Relaxed structures: SnGeSiN4

In SnGeSiN4, one Sn atom in 4 (site 1 of 2) was replaced by In, Sb or Bi. All runs used one cell of 28 atoms, in which the atoms and the lattice relaxed.

In substituting for Sn (site 1 of 2) in SnGeSiN4 (Pm), 1 in 4, relaxed in PBEsol:
28
Lattice="0 6.2266 0 4.1607 0 6.835 4.214 -3.1133 -6.8658" pbc="T T T"
N 2.903 -1.557 -4.66
N 2.903 1.557 -4.66
Ge 3.841 0 -4.258
Ge 3.831 3.113 -4.25
N 4.322 0 -2.491
N 4.304 3.113 -2.462
N 6.867 -1.548 -2.211
N 6.867 1.548 -2.211
Ge 5.947 0 -1.633
Ge 5.975 3.113 -1.631
In 2.673 0 -1.208
Sn 2.724 3.113 -1.165
N 3.285 1.571 -0.049
N 3.285 4.655 -0.049
N 5.746 0 0.256
N 5.762 3.113 0.251
Si 5.592 -1.558 1.172
Si 5.592 1.558 1.172
N 1.211 0 1.736
N 1.193 3.113 1.669
Sn 2.448 1.562 1.789
Sn 2.448 4.665 1.789
N 4.371 1.569 2.44
N 4.371 4.658 2.44
Si 4.378 1.549 4.175
Si 4.378 4.677 4.175
N 4.974 0 4.719
N 5.055 3.113 4.725

Sb substituting for Sn (site 1 of 2) in SnGeSiN4 (Pm), 1 in 4, relaxed in PBEsol:
28
Lattice="0 6.2305 0 4.2698 0 6.7741 4.2451 -3.1153 -6.7574" pbc="T T T"
N 2.982 -1.557 -4.581
N 2.982 1.557 -4.581
Ge 3.943 0 -4.202
Ge 3.923 3.115 -4.156
N 4.443 0 -2.429
N 4.348 3.115 -2.384
N 6.942 -1.56 -2.202
N 6.942 1.56 -2.202
Ge 6.066 0 -1.578
Ge 6.012 3.115 -1.596
Sb 2.767 0 -1.295
Sn 2.706 3.115 -1.182
N 3.183 1.507 -0.102
N 3.183 4.723 -0.102
N 5.851 0 0.298
N 5.828 3.115 0.289
Si 5.776 -1.559 1.226
Si 5.776 1.559 1.226
N 1.286 3.115 1.646
N 1.28 0 1.745
Sn 2.529 1.551 1.834
Sn 2.529 4.679 1.834
N 4.492 1.558 2.425
N 4.492 4.672 2.425
Si 4.437 1.553 4.163
Si 4.437 4.678 4.163
N 5.092 3.115 4.744
N 4.981 0 4.806

Bi substituting for Sn (site 1 of 2) in SnGeSiN4 (Pm), 1 in 4, relaxed in PBEsol:
28
Lattice="0 6.2522 0 4.3406 0 6.8315 4.1613 -3.1261 -6.7209" pbc="T T T"
N 2.928 -1.563 -4.587
N 2.928 1.563 -4.587
Ge 3.872 0 -4.187
Ge 3.861 3.126 -4.142
N 4.374 0 -2.425
N 4.271 3.126 -2.36
N 6.855 -1.551 -2.192
N 6.855 1.551 -2.192
Ge 5.94 3.126 -1.56
Ge 5.971 0 -1.547
Bi 2.687 0 -1.13
Sn 2.663 3.126 -1.09
N 3.338 1.61 0.03
N 3.338 4.642 0.03
N 5.866 0 0.336
N 5.893 3.126 0.325
Si 5.793 -1.57 1.261
Si 5.793 1.57 1.261
N 1.312 3.126 1.647
N 1.329 0 1.735
Sn 2.563 1.573 1.93
Sn 2.563 4.68 1.93
N 4.536 1.581 2.485
N 4.536 4.671 2.485
Si 4.461 1.564 4.213
Si 4.461 4.689 4.213
N 4.917 0 4.834
N 5.127 3.126 4.832
